Relaxed structures: InGaSb2

One point defect at a time was put into InGaSb2: Ga vacancy; Ga-on-Sb antisite. The perfect cell has 32 atoms. Its lattice was held, and the atoms relaxed.

A neutral Ga vacancy in InGaSb2 (P-4m2), 32-atom cell, spin-polarized, relaxed in PBE:
{"group": "I-42m", "cell": {"a": 12.84, "c": 12.887}, "sites": [["Ga", "2b", 0, 0, 0.5], ["Ga", "4c", 0, 0.5, 0], ["Ga", "8i", 0.2488, 0.2488, 0.9943], ["In", "16j", 0.006, 0.2449, 0.7576], ["Sb", "8i", 0.1143, 0.1143, 0.9037], ["Sb", "8i", 0.1239, 0.1239, 0.3792], ["Sb", "16j", 0.1255, 0.3727, 0.6174]]}

A neutral Ga-on-Sb antisite in InGaSb2 (P-4m2), 32-atom cell, relaxed in PBE:
{"group": "Fmm2", "cell": {"a": 18.158, "b": 18.158, "c": 12.887}, "sites": [["Ga", "4a", 0, 0, 0.2295], ["Ga", "8d", 0.1187, 0, 0.1303], ["Ga", "8d", 0.1261, 0, 0.6268], ["Ga", "16e", 0.1242, 0.2486, 0.1244], ["In", "8c", 0, 0.1116, 0.374], ["In", "8c", 0, 0.1275, 0.8758], ["In", "16e", 0.2489, 0.1247, 0.3744], ["Sb", "4a", 0, 0, 0.7426], ["Sb", "8b", 0.25, 0.25, 0.2408], ["Sb", "8c", 0, 0.2439, 0.2432], ["Sb", "8d", 0.2478, 0, 0.2405], ["Sb", "16e", 0.1243, 0.1245, 0.5094], ["Sb", "16e", 0.1259, 0.124, 0.0081]]}
